Relaxed structures: Zn2InAl3O8

A uniaxial stress strained Zn2InAl3O8 along [100]. Positive strain is tensile. Indices refer to the conventional cell of the ordered crystal (Cm). The atoms and the rest of the lattice relaxed, so that the only stress is the imposed one.

Zn2InAl3O8 (Cm), -1% uniaxial strain along [100], relaxed in PBE (VASP):
{"group": "Cm", "cell": {"a": 17.093, "b": 3.187, "c": 5.563, "beta": 96.38}, "sites": [["Al", "2a", 0.0072, 0.5, 0.5032], ["Al", "2a", 0.1778, 0, 0.3958], ["Al", "2a", 0.1785, 0.5, 0.8873], ["In", "2a", 0.0084, 0, 0.0037], ["O", "2a", 0.0658, 0.5, 0.8208], ["O", "2a", 0.066, 0, 0.382], ["O", "2a", 0.1732, 0, 0.0585], ["O", "2a", 0.1808, 0.5, 0.5589], ["O", "2a", 0.2894, 0, 0.4275], ["O", "2a", 0.2908, 0.5, 0.9308], ["O", "2a", 0.4485, 0.5, 0.6254], ["O", "2a", 0.4486, 0, 0.1833], ["Zn", "2a", 0.3324, 0, 0.1158], ["Zn", "2a", 0.3327, 0.5, 0.6071]]}

Zn2InAl3O8 (Cm), +1% uniaxial strain along [100], relaxed in PBE (VASP):
{"group": "Cm", "cell": {"a": 17.438, "b": 3.173, "c": 5.531, "beta": 96.68}, "sites": [["Al", "2a", 0.0073, 0.5, 0.5017], ["Al", "2a", 0.1777, 0, 0.3957], ["Al", "2a", 0.1786, 0.5, 0.8879], ["In", "2a", 0.0083, 0, 0.0021], ["O", "2a", 0.066, 0, 0.3806], ["O", "2a", 0.0662, 0.5, 0.8207], ["O", "2a", 0.1736, 0, 0.0588], ["O", "2a", 0.1802, 0.5, 0.5587], ["O", "2a", 0.2887, 0, 0.4297], ["O", "2a", 0.2901, 0.5, 0.9315], ["O", "2a", 0.448, 0, 0.181], ["O", "2a", 0.4485, 0.5, 0.6234], ["Zn", "2a", 0.333, 0, 0.1186], ["Zn", "2a", 0.3337, 0.5, 0.6097]]}

Zn2InAl3O8 (Cm), +2% uniaxial strain along [100], relaxed in PBE (VASP):
{"group": "Cm", "cell": {"a": 17.611, "b": 3.166, "c": 5.516, "beta": 96.83}, "sites": [["Al", "2a", 0.0074, 0.5, 0.501], ["Al", "2a", 0.1777, 0, 0.3956], ["Al", "2a", 0.1787, 0.5, 0.8882], ["In", "2a", 0.0082, 0, 0.0015], ["O", "2a", 0.0659, 0, 0.38], ["O", "2a", 0.0664, 0.5, 0.8207], ["O", "2a", 0.1737, 0, 0.059], ["O", "2a", 0.18, 0.5, 0.5586], ["O", "2a", 0.2885, 0, 0.4306], ["O", "2a", 0.2897, 0.5, 0.9318], ["O", "2a", 0.4478, 0, 0.18], ["O", "2a", 0.4485, 0.5, 0.6225], ["Zn", "2a", 0.3332, 0, 0.1198], ["Zn", "2a", 0.3342, 0.5, 0.6108]]}

Zn2InAl3O8 (Cm), +2% uniaxial strain along [100], other dimensions held, relaxed in PBE (VASP):
{"group": "Cm", "cell": {"a": 17.611, "b": 3.18, "c": 5.548, "beta": 96.66}, "sites": [["Al", "2a", 0.0074, 0.5, 0.5017], ["Al", "2a", 0.1777, 0, 0.3956], ["Al", "2a", 0.1787, 0.5, 0.888], ["In", "2a", 0.0083, 0, 0.0021], ["O", "2a", 0.066, 0, 0.3801], ["O", "2a", 0.0663, 0.5, 0.821], ["O", "2a", 0.1738, 0, 0.0589], ["O", "2a", 0.1801, 0.5, 0.5587], ["O", "2a", 0.2886, 0, 0.4297], ["O", "2a", 0.2899, 0.5, 0.9312], ["O", "2a", 0.448, 0, 0.181], ["O", "2a", 0.4486, 0.5, 0.6237], ["Zn", "2a", 0.333, 0, 0.1188], ["Zn", "2a", 0.3339, 0.5, 0.6096]]}
